Relaxed structures: InAlSn2O6

Biaxial strain was applied to InAlSn2O6 in the (0001) plane. Positive strain is tensile. Indices refer to the conventional cell of the ordered crystal (R3). The atoms and the rest of the lattice relaxed, so that the only stress is the imposed one.

InAlSn2O6 (R3), -1% biaxial strain in the (0001) plane, relaxed in PBEsol (VASP):
{"group": "R3", "cell": {"a": 5.387, "c": 14.576}, "sites": [["Al", "3a", 0, 0, 0.6556], ["In", "3a", 0, 0, 0.3395], ["O", "9b", 0.009, 0.3605, 0.2624], ["O", "9b", 0.0866, 0.7085, 0.4134], ["Sn", "3a", 0, 0, 0.1199], ["Sn", "3a", 0, 0, 0.8577]]}

InAlSn2O6 (R3), -0.5% biaxial strain in the (0001) plane, relaxed in PBEsol (VASP):
{"group": "R3", "cell": {"a": 5.414, "c": 14.497}, "sites": [["Al", "3a", 0, 0, 0.3447], ["In", "3a", 0, 0, 0.6595], ["O", "9b", 0.0261, 0.3423, 0.0711], ["O", "9b", 0.0418, 0.754, 0.2532], ["Sn", "3a", 0, 0, 0.1421], ["Sn", "3a", 0, 0, 0.8807]]}

InAlSn2O6 (R3), +0.5% biaxial strain in the (0001) plane, relaxed in PBEsol (VASP):
{"group": "R3", "cell": {"a": 5.468, "c": 14.346}, "sites": [["Al", "3a", 0, 0, 0.6547], ["In", "3a", 0, 0, 0.3424], ["O", "9b", 0.0087, 0.3575, 0.2618], ["O", "9b", 0.0885, 0.708, 0.4136], ["Sn", "3a", 0, 0, 0.1183], ["Sn", "3a", 0, 0, 0.8585]]}

InAlSn2O6 (R3), +1% biaxial strain in the (0001) plane, relaxed in PBEsol (VASP):
{"group": "R3", "cell": {"a": 5.496, "c": 14.273}, "sites": [["Al", "3a", 0, 0, 0.6544], ["In", "3a", 0, 0, 0.3434], ["O", "9b", 0.0085, 0.3565, 0.2616], ["O", "9b", 0.089, 0.7077, 0.4136], ["Sn", "3a", 0, 0, 0.1178], ["Sn", "3a", 0, 0, 0.8587]]}

InAlSn2O6 (R3), +1% biaxial strain in the (0001) plane, other dimensions held, relaxed in PBEsol (VASP):
{"group": "R3", "cell": {"a": 5.496, "c": 14.421}, "sites": [["Al", "3a", 0, 0, 0.6549], ["In", "3a", 0, 0, 0.3426], ["O", "9b", 0.008, 0.3571, 0.2619], ["O", "9b", 0.0886, 0.7076, 0.4134], ["Sn", "3a", 0, 0, 0.118], ["Sn", "3a", 0, 0, 0.8585]]}
